Crystal record: CrAsBr (P3m1)

The starting structure is that of PtS2 (P-3m1), with Pt replaced by Cr and S replaced by equal parts of As and Br in one ordered arrangement.

Structure relaxed by rev-vdW-DF2 in the program VASP.

Computing times, on virtual CPUs of a shared server
Method | k-points | One run
rev-vdW-DF2 (VASP) | 11×11×6 | 2.3 min on 2 CPUs
One run is the wall time to compute the 3-atom cell from scratch, at fixed geometry with those k-points, plus any analysis of its bands, orbitals and charges, which differs between methods.

The density of states is a broadened average over interpolated bands, and can be 20% or more from the value at the Fermi level itself. The orbitals' densities at the program's own Fermi level add up to more than the rev-vdW-DF2 density of states. Two such values in three are over 10% too low, and some by half. The formation energy's elemental references include the Br2 molecule. The Fermi velocity is from interpolated bands, which at times puts it 10 to 20% too low. Bulk CrAsBr was computed with parallel spins. At its relaxed geometry under rev-vdW-DF2, the lower of two antiparallel starts ends within 15 meV per magnetic atom, so the true order is left open.

Property | rev-vdW-DF2
Formation energy (eV/atom) | −0.224
Spin moment per atom (μB) | 0.68
Volume per atom (Å³) | 21.79
Density of states at E_F (states/eV per atom) | 0.20
Mean Fermi velocity (10⁵ m/s) | 1.9

It has no band gap in rev-vdW-DF2, and the states at the Fermi level are mainly Cr d.

Trigonal, P3m1 (No. 156), with a = 3.635 Å, c = 5.713 Å
Cr 1b (1/3, 2/3, 0.031)
As 1c (2/3, 1/3, 0.229)
Br 1a (0, 0, 0.740)